Relaxed structures: RuPdNiSi6

Films of RuPdNiSi6 with (100) faces were cut to different thicknesses. Each has the bulk's composition, and bare surfaces. The in-plane lattice was held at the bulk's, and all atoms relaxed.

RuPdNiSi6 (I4mm), relaxed in PBE (VASP):
{"group": "I4mm", "cell": {"a": 3.931, "c": 17.368}, "sites": [["Ni", "2a", 0, 0, 0.6656], ["Pd", "2a", 0, 0, 0.0053], ["Ru", "2a", 0, 0, 0.3287], ["Si", "4b", 0, 0.5, 0.0919], ["Si", "4b", 0, 0.5, 0.2459], ["Si", "4b", 0, 0.5, 0.4124]]}

The (100) surface of RuPdNiSi6 (I4mm), 3.9 Å film, relaxed in PBE (VASP):
18
Lattice="17.3659 0 0 0 3.9314 0 0 0 14.9564" pbc="T T F"
Pd 9.037 1.966 5.854
Si 7.492 0 6.042
Si 3.862 0 6.3
Si 10.548 0 6.443
Ni 2.518 1.966 6.356
Si 1.162 0 6.782
Si 13.039 0 7.095
Si 15.984 0 7.196
Ru 14.505 1.966 7.303
Ru 5.822 0 7.654
Si 7.301 1.966 7.761
Si 4.356 1.966 7.861
Si 9.845 1.966 8.174
Si 1.865 1.966 8.514
Ni 11.201 0 8.6
Si 12.545 1.966 8.656
Si 16.175 1.966 8.914
Pd 0.354 0 9.102

The (100) surface of RuPdNiSi6 (I4mm), 5.9 Å film, relaxed in PBE (VASP):
27
Lattice="17.3659 0 0 0 3.9314 0 0 0 16.9128" pbc="T T F"
Si 10.397 0 6.414
Si 12.83 0 6.527
Pd 8.874 1.966 6.5
Ru 14.354 1.966 6.458
Si 1.637 0 6.578
Si 4.136 0 6.634
Si 7.421 0 6.626
Si 15.651 0 6.588
Ni 2.884 1.966 6.677
Ru 5.842 0 8.456
Ni 11.577 0 8.456
Pd 17.256 0 8.456
Si 1.472 1.966 8.456
Si 4.364 1.966 8.456
Si 7.292 1.966 8.456
Si 10.331 1.966 8.456
Si 12.987 1.966 8.456
Si 15.638 1.966 8.456
Ni 2.884 1.966 10.235
Si 1.637 0 10.334
Si 4.136 0 10.279
Si 7.421 0 10.287
Si 15.651 0 10.325
Si 12.83 0 10.386
Pd 8.874 1.966 10.413
Si 10.397 0 10.499
Ru 14.354 1.966 10.455

The (100) surface of RuPdNiSi6 (I4mm), 7.8 Å film, relaxed in PBE (VASP):
36
Lattice="17.3659 0 0 0 3.9314 0 0 0 18.8692" pbc="T T F"
Si 7.751 0 5.947
Si 3.522 0 5.979
Ni 2.237 1.966 6.425
Si 0.969 0 6.535
Si 15.872 0 6.502
Pd 9.465 1.966 6.529
Si 10.951 0 6.829
Ru 5.651 0 7.303
Si 13.314 0 7.32
Si 7.191 1.966 7.504
Ru 14.792 1.966 7.484
Si 4.198 1.966 7.647
Si 1.139 1.966 8.358
Si 10.484 1.966 8.703
Pd 16.947 0 8.868
Ni 11.719 0 9.161
Si 6.979 0 9.26
Si 13.113 1.966 9.307
Si 4.43 0 9.563
Si 15.662 1.966 9.609
Ni 3.036 1.966 9.709
Pd 8.264 1.966 10.002
Si 1.801 0 10.167
Si 9.822 0 10.511
Si 12.881 0 11.222
Ru 6.109 0 11.385
Si 15.874 0 11.365
Si 4.631 1.966 11.549
Ru 14.334 1.966 11.566
Si 2.268 1.966 12.04
Pd 0.782 0 12.34
Si 9.652 1.966 12.334
Ni 10.92 0 12.444
Si 7.19 1.966 12.367
Si 12.205 1.966 12.89
Si 16.434 1.966 12.922
